Orthorhombic Mg6CdZnSe8 from first principles

Mg6CdZnSe8 was modelled from Mg6CdZnO8 (Cmmm; itself made from Mg3ZnO4 by substitution) by replacing O by Se.

How was it computed?
LDA: plane-wave DFT (VASP), gave the structure
HSE06@PBE: hybrid DFT (GPAW), at the LDA geometry
MACE-MPA-0: machine-learned potential, relaxed for itself
r2SCAN: meta-GGA DFT (VASP), at the LDA geometry

Computing times, on virtual CPUs of a shared server
Method | k-points | One run
LDA (VASP) | 4×4×7 | not given
r2SCAN (VASP) | 4×4×7 | not given
HSE06@PBE (GPAW) | 2×2×4 | 13 min on 6 CPUs
MACE-MPA-0 | n/a | under 1 s on 1 CPU
One run is the wall time to compute the 16-atom cell from scratch, at fixed geometry with those k-points, plus any analysis of its bands, orbitals and charges, which differs between methods.

Where are the atoms?
Orthorhombic, Cmmm (No. 65), with a = 7.643 Å, b = 21.671 Å, c = 3.811 Å
Se 4i (0, 0.1242, 0), 4h (0.233, 0, 1/2), 4i (0, 0.3739, 0), 4f (1/4, 1/4, 1/2)
Mg 8q (0.248, 0.1250, 1/2), 4i (0, 0.2484, 0)
Zn 2a (0, 0, 0)
Cd 2b (0, 1/2, 0)

Mg has 6 Se at 2.69 to 2.72 Å; Zn has 6 Se at 2.61 to 2.69 Å; Cd has 6 Se at 2.73 to 2.79 Å.

What does the calculation predict?
Property | Method and value
Band gap (eV) | LDA gives 0.19, HSE06@PBE gives 1.12, r2SCAN gives 0.84
Formation energy (eV/atom) | LDA gives −1.071, MACE-MPA-0 gives −1.043
Volume per atom (Å³) | LDA gives 19.73, MACE-MPA-0 gives 21.04
Bulk modulus (GPa) | MACE-MPA-0 gives 62
Harmonic-mean electron mass (m_e) | r2SCAN gives 0.269
Harmonic-mean hole mass (m_e) | r2SCAN gives 0.44

The LDA gap is so narrow that the bands may be crossed or inverted.

What is known of its stability?
At 0 K, LDA finds it unstable, with imaginary vibration at the zone centre (down to 36i cm⁻¹).